Crystal record: LuAuAl (P63mc)

LuAuAl was built from LuAuGe (P63mc) by replacing Ge by Al.

How was it computed?
PBEsol: plane-wave DFT, gave the structure
SevenNet-0: machine-learned potential, relaxed for itself

Computing times, on virtual CPUs of a shared Intel Xeon (Granite Rapids) server
Method | k-points | One run
PBEsol | 10×10×6 | 96 s on 1 CPU
SevenNet-0 | n/a | under 1 s on 1 CPU
One run is the wall time to compute the 6-atom cell from scratch, at fixed geometry with those k-points, plus any analysis of its bands, orbitals and charges, which differs between methods.

A machine-learned potential finds that this structure, once disturbed, distorts and gains at least 48 meV per atom. The relaxed crystal lies within 0.1 Å of the higher symmetry P63/mmc. In a test of crystals so near a higher symmetry, about one in twenty had stopped over 1 meV per atom short of its minimum. The plasma energy is the unscreened one, from the bands' slopes on the Fermi surface, which was sampled on a fine grid of its own, and not on the k-mesh. It is not the plasmon's energy, which is shifted by transitions between bands. Among metals that have been measured, Drude fits to optical data mostly come within 10% of such values for simple and noble metals. They are up to about 40% lower for transition metals and their compounds, and lower still for strongly correlated ones. The mean over directions is a root mean square, and can be far from the value in any one direction: here the values in the basal plane and along c differ by a factor of up to 1.6. Spin-orbit coupling can matter with Au: in tests on metals with 5d elements, it lowered the plasma energy by 5% typically and 17% at most. The product ρλ of resistivity and mean free path follows from the Fermi surface alone, which was sampled on a fine grid of its own, and not on the k-mesh. It assumes one mean free path λ for all electrons, and gives neither ρ nor λ by itself. The smaller it is, the less resistivity a thin film's or wire's surfaces add. As a guide to real films it is rough: among metals that have been measured, fits to resistivity against thickness match it for some, and are larger for most, at times tenfold. The mean over directions is a harmonic one, and can be far from the value in any one direction: here the values in the basal plane and along c differ by a factor of up to 2.7. Spin-orbit coupling can matter with Au: in tests on W and Pt, it raised ρλ by 10 to 25%.

Where are the atoms?
{"space_group": "P63mc (No. 186)", "abc_angstrom": [4.459, 4.459, 6.779], "angles": [90, 90, 120], "sites": [["Al", "2b", 0.3333, 0.6667, 0.2458], ["Lu", "2a", 0, 0, 0.4945], ["Au", "2b", 0.6667, 0.3333, 0.2424]]}

What does the calculation predict?
Property | PBEsol | SevenNet-0
Formation energy (eV/atom) | −0.755 | −0.751
Volume per atom (Å³) | 19.45 | 20.36
Drude plasma energy (mean over directions), in eV | 5.16 | n/a
Resistivity times mean free path, ρλ (mean over directions), in 10⁻¹⁶ Ω m² | 13.0 | n/a

It has no band gap in PBEsol.

What is known of its stability?
At 0 K, PBEsol finds no imaginary vibration at the zone centre.